Relaxed structures: Hg5ZnS6

One point defect at a time was put into Hg5ZnS6: S vacancy (site 2 of 6); S vacancy (site 6 of 6); Hg interstitial. The perfect cell has 36 atoms. Its lattice was held, and the atoms relaxed.

Hg5ZnS6 (P3m1), relaxed in r2SCAN:
{"group": "P3m1", "cell": {"a": 4.115, "c": 20.371}, "sites": [["Hg", "1a", 0, 0, 0.0012], ["Hg", "1b", "1/3", "2/3", 0.3437], ["Hg", "1b", "1/3", "2/3", 0.8301], ["Hg", "1c", "2/3", "1/3", 0.1722], ["Hg", "1c", "2/3", "1/3", 0.6592], ["S", "1a", 0, 0, 0.1258], ["S", "1a", 0, 0, 0.6136], ["S", "1b", "1/3", "2/3", 0.469], ["S", "1b", "1/3", "2/3", 0.9548], ["S", "1c", "2/3", "1/3", 0.2969], ["S", "1c", "2/3", "1/3", 0.7838], ["Zn", "1a", 0, 0, 0.4997]]}

Hg5ZnS6 (P3m1), relaxed in PBEsol:
{"group": "P3m1", "cell": {"a": 4.085, "c": 20.171}, "sites": [["Hg", "1a", 0, 0, 0.001], ["Hg", "1b", "1/3", "2/3", 0.3434], ["Hg", "1b", "1/3", "2/3", 0.8299], ["Hg", "1c", "2/3", "1/3", 0.172], ["Hg", "1c", "2/3", "1/3", 0.6591], ["S", "1a", 0, 0, 0.1259], ["S", "1a", 0, 0, 0.6141], ["S", "1b", "1/3", "2/3", 0.469], ["S", "1b", "1/3", "2/3", 0.955], ["S", "1c", "2/3", "1/3", 0.2969], ["S", "1c", "2/3", "1/3", 0.7841], ["Zn", "1a", 0, 0, 0.4994]]}

Hg5ZnS6 (P3m1), relaxed in r2SCAN+D3(BJ)-ATM:
{"group": "P3m1", "cell": {"a": 4.097, "c": 20.312}, "sites": [["Hg", "1a", 0, 0, 0.0013], ["Hg", "1b", "1/3", "2/3", 0.344], ["Hg", "1b", "1/3", "2/3", 0.8302], ["Hg", "1c", "2/3", "1/3", 0.1724], ["Hg", "1c", "2/3", "1/3", 0.6592], ["S", "1a", 0, 0, 0.1258], ["S", "1a", 0, 0, 0.6134], ["S", "1b", "1/3", "2/3", 0.4691], ["S", "1b", "1/3", "2/3", 0.9547], ["S", "1c", "2/3", "1/3", 0.2968], ["S", "1c", "2/3", "1/3", 0.7836], ["Zn", "1a", 0, 0, 0.4995]]}

A neutral S vacancy (site 2 of 6) in Hg5ZnS6 (P3m1), 36-atom cell, relaxed in r2SCAN:
35
Lattice="6.1727 -3.5638 0 -6.1727 -3.5638 0 0 0 -20.3707" pbc="T T T"
Hg -1.991 -3.437 -20.278
Hg 1.991 -3.437 -20.278
Hg 0 -6.845 -20.151
S -1.922 -3.42 -17.731
S 1.922 -3.42 -17.731
S 0 -6.735 -17.587
Hg -4.063 -4.549 -17.043
Hg 4.063 -4.549 -17.043
Hg 0 -4.533 -16.101
S -1.875 -1.128 -14.4
S 1.875 -1.128 -14.4
Hg 0 -3.255 -13.701
Hg -3.612 -2.526 -13.389
Hg 3.612 -2.526 -13.389
S 0 -2.59 -11.101
S -4.11 -2.5 -10.9
S 4.11 -2.5 -10.9
Zn 0 -0.186 -10.367
Zn -2.013 -3.689 -10.242
Zn 2.013 -3.689 -10.242
S 0 -0.109 -8.015
S -2.043 -3.643 -7.926
S 2.043 -3.643 -7.926
Hg 0 -4.879 -6.96
Hg -2.049 -1.257 -6.964
Hg 2.049 -1.257 -6.964
S -4.109 -4.729 -4.422
S 0 -4.718 -4.413
S 4.109 -4.729 -4.422
Hg -2.046 -5.925 -3.419
Hg 2.046 -5.925 -3.419
Hg 0 -2.331 -3.405
S -2.082 -5.815 -0.874
S 2.082 -5.815 -0.874
S 0 -2.136 -0.863

A neutral S vacancy (site 2 of 6) in Hg5ZnS6 (P3m1), 36-atom cell, relaxed in PBEsol:
35
Lattice="6.127 -3.5374 0 -6.127 -3.5374 0 0 0 -20.1708" pbc="T T T"
Hg -1.983 -3.425 -20.086
Hg 1.983 -3.425 -20.086
Hg 0 -6.827 -19.969
S -1.919 -3.398 -17.558
S 1.919 -3.398 -17.558
S 0 -6.689 -17.424
Hg -4.046 -4.516 -16.864
Hg 4.047 -4.516 -16.864
Hg 0 -4.47 -15.991
S -1.86 -1.136 -14.26
S 1.86 -1.136 -14.26
Hg 0 -3.188 -13.59
Hg -3.6 -2.516 -13.25
Hg 3.6 -2.516 -13.25
S 0 -2.564 -10.996
S -4.081 -2.479 -10.783
S 4.081 -2.479 -10.783
Zn 0 -0.193 -10.261
Zn -1.997 -3.654 -10.145
Zn 1.997 -3.654 -10.145
S 0 -0.098 -7.919
S -2.029 -3.609 -7.836
S 2.029 -3.609 -7.836
Hg 0 -4.829 -6.889
Hg -2.034 -1.239 -6.896
Hg 2.034 -1.239 -6.896
S -4.078 -4.691 -4.372
S 0 -4.682 -4.361
S 4.079 -4.691 -4.372
Hg -2.034 -5.875 -3.389
Hg 2.034 -5.875 -3.389
Hg 0 -2.31 -3.379
S -2.066 -5.784 -0.863
S 2.067 -5.784 -0.863
S 0 -2.14 -0.852

A neutral S vacancy (site 2 of 6) in Hg5ZnS6 (P3m1), 36-atom cell, relaxed in r2SCAN+D3(BJ)-ATM:
35
Lattice="6.1454 -3.5481 0 -6.1454 -3.5481 0 0 0 -20.312" pbc="T T T"
Hg -1.978 -3.414 -20.212
Hg 1.978 -3.414 -20.212
Hg 0 -6.796 -20.079
S -1.897 -3.423 -17.672
S 1.897 -3.423 -17.672
S 0 -6.713 -17.527
Hg -4.037 -4.543 -16.998
Hg 4.037 -4.543 -16.998
Hg 0 -4.552 -16.016
S -1.851 -1.124 -14.362
S 1.851 -1.124 -14.362
Hg 0 -3.257 -13.635
Hg -3.615 -2.498 -13.373
Hg 3.616 -2.498 -13.373
S 0 -2.572 -11.072
S -4.094 -2.482 -10.88
S 4.094 -2.482 -10.88
Zn 0 -0.175 -10.349
Zn -2.011 -3.668 -10.221
Zn 2.011 -3.668 -10.221
S 0 -0.109 -8.002
S -2.035 -3.625 -7.91
S 2.035 -3.625 -7.91
Hg 0 -4.861 -6.944
Hg -2.039 -1.251 -6.943
Hg 2.04 -1.251 -6.943
S -4.091 -4.708 -4.412
S 0 -4.695 -4.405
S 4.091 -4.708 -4.412
Hg -2.036 -5.9 -3.405
Hg 2.036 -5.9 -3.405
Hg 0 -2.323 -3.388
S -2.076 -5.784 -0.869
S 2.076 -5.784 -0.869
S 0 -2.112 -0.857

A neutral S vacancy (site 6 of 6) in Hg5ZnS6 (P3m1), 36-atom cell, relaxed in r2SCAN:
35
Lattice="6.1727 -3.5638 0 -6.1727 -3.5638 0 0 0 -20.3707" pbc="T T T"
Hg -1.453 -3.697 -20.272
Hg 5.549 -3.709 -20.321
S 2.045 -3.961 -18.139
S -2.019 -3.73 -17.81
S -0.069 -0.163 -17.835
Hg 2.037 -1.524 -17.517
Hg 0.074 -4.939 -16.737
Hg -2.147 -1.358 -16.739
S 2.044 -1.207 -14.593
S 0.006 -4.767 -14.267
S 4.083 -4.766 -14.267
Hg 0.102 -2.302 -13.397
Hg 3.986 -2.303 -13.396
Hg -4.128 -2.545 -13.348
S -2.073 -5.856 -10.825
S 2.043 -5.865 -10.796
S -0.013 -2.293 -10.826
Zn -0.012 -7.049 -10.146
Zn -2.075 -3.485 -10.146
Zn 2.044 -3.448 -10.137
S -0.041 -7.012 -7.811
S -2.046 -3.445 -7.81
S 2.043 -3.365 -7.8
Hg 0.036 -4.641 -6.855
Hg 4.048 -4.638 -6.849
Hg -4.129 -4.521 -6.776
S 0.089 -4.589 -4.305
S 3.998 -4.582 -4.3
S -4.131 -4.398 -4.208
Hg -2.024 -5.722 -3.521
Hg -0.064 -2.167 -3.538
Hg 2.045 -5.734 -2.842
S 0.23 -2.266 -0.924
S 3.862 -2.248 -0.915
Hg 2.049 -4.652 -0.353

A neutral S vacancy (site 6 of 6) in Hg5ZnS6 (P3m1), 36-atom cell, relaxed in PBEsol:
35
Lattice="6.127 -3.5374 0 -6.127 -3.5374 0 0 0 -20.1708" pbc="T T T"
Hg -1.52 -3.713 -20.083
Hg 5.577 -3.712 -20.079
S 2.029 -3.825 -17.958
S -2.03 -3.656 -17.635
S -0.038 -0.119 -17.633
Hg 2.03 -1.467 -17.049
Hg 0.062 -4.812 -16.659
Hg -2.131 -1.276 -16.658
S 2.029 -1.218 -14.385
S -0.002 -4.74 -14.173
S -2.067 -1.203 -14.173
Hg 0.052 -2.338 -13.266
Hg 4.007 -2.338 -13.266
Hg -4.098 -2.466 -13.249
S -2.055 -5.827 -10.723
S 2.029 -5.833 -10.707
S -0.014 -2.29 -10.723
Zn -0.009 -7.009 -10.054
Zn -2.061 -3.471 -10.054
Zn 2.029 -3.444 -10.044
S -0.035 -6.972 -7.731
S -2.034 -3.435 -7.731
S 2.029 -3.348 -7.719
Hg 0.034 -4.615 -6.794
Hg 4.024 -4.615 -6.795
Hg -4.098 -4.502 -6.697
S 0.087 -4.574 -4.269
S 3.97 -4.574 -4.269
S -4.098 -4.38 -4.153
Hg -2.01 -5.706 -3.507
Hg -0.059 -2.168 -3.506
Hg 2.029 -5.685 -2.814
S 0.193 -2.307 -0.925
S 3.864 -2.308 -0.926
Hg 2.029 -4.478 -0.38

A neutral S vacancy (site 6 of 6) in Hg5ZnS6 (P3m1), 36-atom cell, relaxed in r2SCAN+D3(BJ)-ATM:
35
Lattice="6.1454 -3.5481 0 -6.1454 -3.5481 0 0 0 -20.312" pbc="T T T"
Hg -1.452 -3.666 -20.239
S 2.035 -3.943 -18.081
S -2.009 -3.704 -17.773
S -0.074 -0.152 -17.809
Hg 2.023 -1.506 -17.483
Hg 0.06 -4.924 -16.686
Hg -2.123 -1.351 -16.688
S 2.034 -1.191 -14.573
S 0.005 -4.736 -14.225
S 4.065 -4.735 -14.225
Hg -2.184 -5.827 -13.356
Hg 0.108 -2.279 -13.357
Hg -4.11 -2.531 -13.308
S -2.065 -5.828 -10.795
S 2.034 -5.838 -10.763
S -0.011 -2.281 -10.795
Zn -0.014 -7.017 -10.118
Zn -2.063 -3.468 -10.117
Zn 2.035 -3.435 -10.108
S -0.048 -6.984 -7.788
S -2.03 -3.432 -7.787
S 2.034 -3.352 -7.776
Hg 0.04 -4.627 -6.819
Hg 4.026 -4.623 -6.81
Hg -4.11 -4.499 -6.763
S 0.103 -4.587 -4.278
S 3.968 -4.578 -4.272
S -4.113 -4.374 -4.2
Hg -2.02 -5.702 -3.519
Hg -0.059 -2.167 -3.538
Hg 2.037 -5.737 -2.782
S 0.257 -2.255 -0.925
S 3.819 -2.231 -0.914
Hg 2.041 -4.66 -0.304
Hg 5.532 -3.682 0.002

A neutral Hg interstitial in Hg5ZnS6 (P3m1), 36-atom cell, relaxed in r2SCAN:
37
Lattice="6.1727 -3.5638 0 -6.1727 -3.5638 0 0 0 -20.3707" pbc="T T T"
Hg 2.056 -3.563 -20.288
Hg 6.171 -3.563 -20.288
S -2.242 -3.457 -17.912
S -0.06 -7.059 -17.763
S 1.968 -3.546 -17.763
Hg -0.22 -4.625 -17.02
Hg 4.094 -4.709 -16.846
Hg 2.011 -1.191 -16.846
S -0.39 -4.526 -14.426
S 3.957 -4.643 -14.321
S 1.884 -1.105 -14.321
Hg 1.691 -5.728 -13.96
Hg 3.908 -2.278 -13.196
Hg -0.189 -2.245 -13.196
Hg -3.017 -3.01 -11.426
S 0.841 -5.237 -10.991
S 3.979 -2.781 -10.743
S 0.283 -2.056 -10.743
Zn -1.099 -4.117 -10.183
Zn 1.978 -3.5 -9.977
Zn 6.078 -3.527 -9.977
S -1.812 -3.705 -7.966
S 2.134 -3.703 -7.688
S -6.014 -3.56 -7.688
Hg -3.901 -4.837 -7.051
Hg -1.876 -1.33 -7.051
Hg 0.055 -4.784 -6.596
S -4.013 -4.773 -4.442
S -1.988 -1.266 -4.442
S 0.036 -4.773 -4.144
Hg 4.098 -2.512 -3.439
Hg -4.002 -2.441 -3.445
Hg 0.11 -2.293 -3.439
S 2.018 -5.917 -0.906
S 4.1 -2.406 -0.892
S 0.019 -2.348 -0.892
Hg -2.069 -3.557 -0.13

A neutral Hg interstitial in Hg5ZnS6 (P3m1), 36-atom cell, relaxed in PBEsol:
37
Lattice="6.127 -3.5374 0 -6.127 -3.5374 0 0 0 -20.1708" pbc="T T T"
Hg 2.018 -3.52 -20.118
Hg 6.1 -3.525 -20.118
S -2.228 -3.43 -17.696
S -0.096 -7.004 -17.604
S 1.933 -3.49 -17.604
Hg -0.196 -4.603 -16.841
Hg 4.012 -4.651 -16.687
Hg 1.949 -1.149 -16.687
S -0.405 -4.483 -14.287
S 3.888 -4.584 -14.176
S 1.829 -1.075 -14.176
Hg 1.645 -5.666 -13.708
Hg -0.226 -2.212 -13.105
Hg 3.845 -2.235 -13.105
Hg -2.921 -3.03 -11.387
S 0.91 -5.242 -10.886
S 4.011 -2.738 -10.654
S 0.292 -2.104 -10.654
Zn -1.042 -4.115 -10.058
Zn 6.075 -3.551 -9.893
Zn 2.028 -3.486 -9.893
S -1.798 -3.679 -7.876
S 2.154 -3.676 -7.615
S -5.951 -3.565 -7.615
Hg -3.851 -4.81 -6.938
Hg -1.845 -1.334 -6.938
Hg 0.094 -4.771 -6.595
S -4 -4.734 -4.376
S -1.985 -1.244 -4.376
S 0.038 -4.739 -4.143
Hg 4.081 -2.461 -3.41
Hg -3.989 -2.413 -3.397
Hg 0.088 -2.304 -3.41
S 1.996 -5.869 -0.884
S 4.053 -2.363 -0.885
S -0.012 -2.328 -0.885
Hg -2.069 -3.522 -0.064

A neutral Hg interstitial in Hg5ZnS6 (P3m1), 36-atom cell, relaxed in r2SCAN+D3(BJ)-ATM:
37
Lattice="6.1454 -3.5481 0 -6.1454 -3.5481 0 0 0 -20.312" pbc="T T T"
Hg 2.052 -3.556 -20.211
Hg -6.137 -3.547 -20.211
S -2.241 -3.437 -17.879
S -0.058 -7.031 -17.701
S 1.963 -3.53 -17.701
Hg -0.226 -4.6 -16.982
Hg 4.082 -4.702 -16.78
Hg 2.016 -1.184 -16.78
S -0.418 -4.489 -14.395
S 3.922 -4.614 -14.269
S 1.86 -1.09 -14.269
Hg 1.655 -5.686 -13.913
Hg 3.877 -2.256 -13.146
Hg -0.205 -2.23 -13.146
Hg -2.997 -3.001 -11.398
S 0.848 -5.22 -10.989
S 3.972 -2.784 -10.707
S 0.3 -2.048 -10.707
Zn -1.087 -4.103 -10.165
Zn 1.977 -3.501 -9.946
Zn 6.069 -3.51 -9.946
S -1.804 -3.689 -7.96
S 2.114 -3.704 -7.665
S -5.978 -3.527 -7.665
Hg -3.884 -4.826 -7.051
Hg -1.859 -1.319 -7.051
Hg 0.026 -4.746 -6.549
S -3.986 -4.758 -4.446
S -1.97 -1.265 -4.446
S 0.032 -4.749 -4.11
Hg -3.978 -2.434 -3.453
Hg 4.072 -2.518 -3.419
Hg 0.12 -2.268 -3.419
S 2.006 -5.889 -0.916
S 4.086 -2.405 -0.887
S 0.029 -2.336 -0.887
Hg -2.059 -3.542 -0.155
